Relaxed structures: CdZn3S2Te2

In CdZn3S2Te2, every Zn atom was replaced by Be, Mg, Hg or Pb. Each began in the structure of CdZn3S2Te2, and the atoms and the lattice relaxed within its symmetry.

CdBe3S2Te2 (Cmm2), relaxed in PBEsol (Quantum ESPRESSO):
{"group": "Cmm2", "cell": {"a": 7.697, "b": 7.834, "c": 5.441}, "sites": [["Be", "2b", 0, 0.5, 0.969], ["Be", "4c", 0.25, 0.25, 0.5342], ["Cd", "2a", 0, 0, 0.952], ["S", "4e", 0, 0.2784, 0.7314], ["Te", "4d", 0.2354, 0.5, 0.2739]]}

CdMg3S2Te2 (Cmm2), relaxed in PBEsol (Quantum ESPRESSO):
{"group": "Cmm2", "cell": {"a": 8.615, "b": 8.616, "c": 6.009}, "sites": [["Cd", "2a", 0, 0, 0.0214], ["Mg", "2b", 0, 0.5, 0.045], ["Mg", "4c", 0.25, 0.25, 0.4633], ["S", "4d", 0.2476, 0.5, 0.2563], ["Te", "4e", 0, 0.258, 0.7473]]}

CdHg3S2Te2 (Cmm2), relaxed in r2SCAN (VASP):
{"group": "Cmm2", "cell": {"a": 8.859, "b": 8.861, "c": 6.222}, "sites": [["Cd", "2a", 0, 0, 0.9556], ["Hg", "2b", 0, 0.5, 0.9891], ["Hg", "4c", 0.25, 0.25, 0.527], ["S", "4e", 0, 0.252, 0.7515], ["Te", "4d", 0.2435, 0, 0.2492]]}

CdHg3S2Te2 (Cmm2), relaxed in PBEsol (Quantum ESPRESSO):
{"group": "Cmm2", "cell": {"a": 8.765, "b": 8.772, "c": 6.191}, "sites": [["Cd", "2a", 0, 0, 0.9568], ["Hg", "2b", 0, 0.5, 0.9848], ["Hg", "4c", 0.25, 0.25, 0.5289], ["S", "4e", 0, 0.252, 0.7512], ["Te", "4d", 0.2438, 0, 0.2491]]}

CdPb3S2Te2 (Cmm2), unstable to distortion according to a learned potential, relaxed in PBEsol (Quantum ESPRESSO):
{"group": "Cmm2", "cell": {"a": 8.455, "b": 12.496, "c": 4.284}, "sites": [["Cd", "2a", 0, 0, 0.8684], ["Pb", "2b", 0, 0.5, 0.8683], ["Pb", "4c", 0.25, 0.25, 0.4043], ["S", "4e", 0, 0.2572, 0.8604], ["Te", "4d", 0.2297, 0, 0.3669]]}
